Relaxed structures: Re3Ni

Films of Re3Ni with (0001) faces were cut to different thicknesses. Each has the bulk's composition, and bare surfaces. The in-plane lattice was held at the bulk's, and all atoms relaxed.

Re3Ni (P63/mmc), relaxed in PBE (VASP):
{"group": "P6_3/mmc", "cell": {"a": 5.407, "c": 4.368}, "sites": [["Ni", "2d", "1/3", "2/3", 0.75], ["Re", "6h", 0.1663, 0.3326, 0.25]]}

The (0001) surface of Re3Ni (P63/mmc), 4.4 Å film, relaxed in PBE (VASP):
8
Lattice="5.4068 0 0 -2.7034 4.6824 0 0 0 15.1839" pbc="T T F"
Ni 0 3.122 6.546
Re 1.327 0.766 6.589
Re 4.08 0.766 6.589
Re 2.703 3.15 6.589
Re 0 1.532 8.595
Ni 2.703 1.561 8.638
Re -1.376 3.916 8.595
Re 1.376 3.916 8.595

The (0001) surface of Re3Ni (P63/mmc), 6.6 Å film, relaxed in PBE (VASP):
12
Lattice="5.4068 0 0 -2.7034 4.6824 0 0 0 17.3678" pbc="T T F"
Re 1.308 0.755 6.55
Re 4.099 0.755 6.55
Ni 0 3.122 6.571
Re 2.703 3.172 6.55
Re 0 1.539 8.684
Ni 2.703 1.561 8.684
Re -1.371 3.913 8.684
Re 1.371 3.913 8.684
Re 1.308 0.755 10.817
Re 4.099 0.755 10.817
Ni 0 3.122 10.797
Re 2.703 3.172 10.817

The (0001) surface of Re3Ni (P63/mmc), 8.7 Å film, relaxed in PBE (VASP):
16
Lattice="5.4068 0 0 -2.7034 4.6824 0 0 0 19.5517" pbc="T T F"
Ni 0 3.122 6.528
Re 1.308 0.755 6.571
Re 4.099 0.755 6.571
Re 2.703 3.172 6.571
Re 0 1.548 8.633
Re -1.363 3.908 8.633
Re 1.363 3.908 8.633
Ni 2.703 1.561 8.736
Ni 0 3.122 10.816
Re 1.341 0.774 10.919
Re 4.066 0.774 10.919
Re 2.703 3.134 10.919
Re 0 1.511 12.981
Ni 2.703 1.561 13.024
Re -1.395 3.927 12.981
Re 1.395 3.927 12.981
